Computed properties of Al3Sc2In2N7 (I4/mmm)

This crystal was built from Y3Sc2In2N7 (I4/mmm; itself made from ScN by substitution) by replacing Y by Al.

r2SCAN: meta-GGA DFT (VASP), gave the structure
HSE06: hybrid DFT (VASP), at the r2SCAN geometry
PBEsol: plane-wave DFT (VASP), relaxed for itself

Computing times, on virtual CPUs of a shared Intel Xeon server
Method | k-points | One run
r2SCAN (VASP) | 7×7×7 | 2.4 min on 4 CPUs
PBEsol (VASP) | 7×7×7 | 2.5 min on 2 CPUs
HSE06 (VASP) | 4×4×4 | 29 min on 16 CPUs
One run is the wall time to compute the 14-atom cell from scratch, at fixed geometry with those k-points, plus any analysis of its bands, orbitals and charges, which differs between methods.

A machine-learned potential finds that this structure, once disturbed, distorts and gains at least 18 meV per atom.

The crystal is tetragonal (I4/mmm). Its primitive cell in extended XYZ format, in Å:
14
Lattice="0 -3.1346 0 -3.1346 0 0 1.5673 -1.5673 -15.1571" pbc="T T T"
N 0 -3.135 -8.508
N -1.567 -1.567 -10.552
N 0 -3.135 -13.042
N 0 0 0
N -1.567 -1.567 -2.115
N 0 -3.135 -4.605
N -1.567 -1.567 -6.649
Sc 0 -3.135 -10.622
Sc -1.567 -1.567 -4.535
Al 0 -3.135 -6.601
Al -1.567 -1.567 -8.556
Al -1.567 -1.567 0
In -1.567 -1.567 -12.955
In 0 -3.135 -2.202

Property | r2SCAN | HSE06 | PBEsol
Band gap (eV) | 0.94 | 1.70 | 0.44
Formation energy (eV/atom) | −1.095 | n/a | −1.005
Volume per atom (Å³) | 10.64 | n/a | 10.55
Harmonic-mean electron mass (m_e) | 0.346 | n/a | 0.279
Harmonic-mean hole mass (m_e) | 0.56 | n/a | 0.53

In r2SCAN the gap is indirect; the valence edge is mainly N p; the conduction edge is mainly Sc d.

At 0 K, the machine-learned potential PET-OMat-S finds it unstable, with imaginary vibration at the zone centre (down to 169i cm⁻¹).